Relaxed structures: La2Pd2ZnSn

One point defect at a time was put into La2Pd2ZnSn: La-on-Zn antisite; Sn vacancy; Pd-on-Sn antisite. The perfect cell has 24 atoms. Its lattice was held, and the atoms relaxed.

A neutral La-on-Zn antisite in La2Pd2ZnSn (Pc), 24-atom cell, relaxed in PBEsol:
24
Lattice="5.9378 5.867 0.3086 -5.9378 5.867 -0.3086 -3.9374 0 7.6503" pbc="T T T"
Sn -1.831 6.39 0.275
Sn 4.085 6.651 0.411
La -4.884 5.422 0.847
La 1.174 5.322 1.019
Pd -0.097 2.533 1.3
Pd 0.001 8.053 1.54
Pd -1.727 4.73 2.425
La -2.823 8.394 2.483
Pd 4.145 5.316 2.648
La -3.261 2.282 2.731
Zn -0.172 9.503 3.605
Sn -3.934 5.43 3.902
La 0.126 2.665 3.999
Sn 1.972 5.189 4.292
La -0.912 6.455 4.858
La -7.083 5.946 5.055
Pd -2.237 9.197 5.242
Pd -2.171 3.69 5.271
Pd -3.752 1.138 5.966
Pd -3.842 6.86 6.101
La -5.078 3.613 6.416
La -4.98 9.513 6.787
Zn -1.977 2.404 7.442
Zn -2.053 8.244 7.498

A neutral Sn vacancy in La2Pd2ZnSn (Pc), 24-atom cell, relaxed in PBEsol:
23
Lattice="5.9378 5.867 0.3086 -5.9378 5.867 -0.3086 -3.9374 0 7.6503" pbc="T T T"
Sn 4.081 6.434 0.414
La -4.689 5.292 0.747
La 1.144 5.223 1.128
Pd -0.078 2.032 1.616
Pd -0.096 7.832 1.553
Pd -1.843 5.506 1.965
Pd -1.773 10.968 2.36
La -2.971 8.25 2.588
La -3.109 2.356 2.724
Zn -0.248 3.643 3.564
Zn -0.103 9.407 3.593
Sn -3.782 5.256 4.02
Sn 2.048 5.21 4.361
La -6.769 6.484 4.545
La -0.932 6.435 4.923
Pd -2.072 3.495 5.368
Pd -1.954 9.61 5.386
Pd -3.692 0.969 6.121
Pd -4.073 6.544 6.426
La -5.126 3.608 6.625
La -5.066 9.262 6.604
Zn -2.154 8.124 7.437
Zn -2.106 2.348 7.566

A neutral Pd-on-Sn antisite in La2Pd2ZnSn (Pc), 24-atom cell, relaxed in PBEsol:
24
Lattice="5.9378 5.867 0.3086 -5.9378 5.867 -0.3086 -3.9374 0 7.6503" pbc="T T T"
Pd -2.048 6.598 0.01
Sn 4.087 6.492 0.477
La -4.73 5.334 0.726
La 1.061 5.323 1.069
Pd -0.109 2.276 1.529
Pd -0.054 7.98 1.616
Pd -1.791 4.976 2.186
Pd -1.798 10.794 2.283
La -3.024 8.128 2.596
La -3.099 2.276 2.786
Zn -0.136 3.548 3.687
Zn -0.109 9.425 3.687
Sn -3.858 5.223 3.979
Sn 2.107 5.133 4.359
La -6.793 6.44 4.735
La -0.865 6.43 4.92
Pd -2.088 3.589 5.352
Pd -2.025 9.416 5.373
Pd -3.819 1.052 6.013
Pd -3.694 6.861 6.046
La -5.12 9.304 6.648
La -5.15 3.698 6.665
Zn -2.108 2.32 7.507
Zn -2.084 8.193 7.557
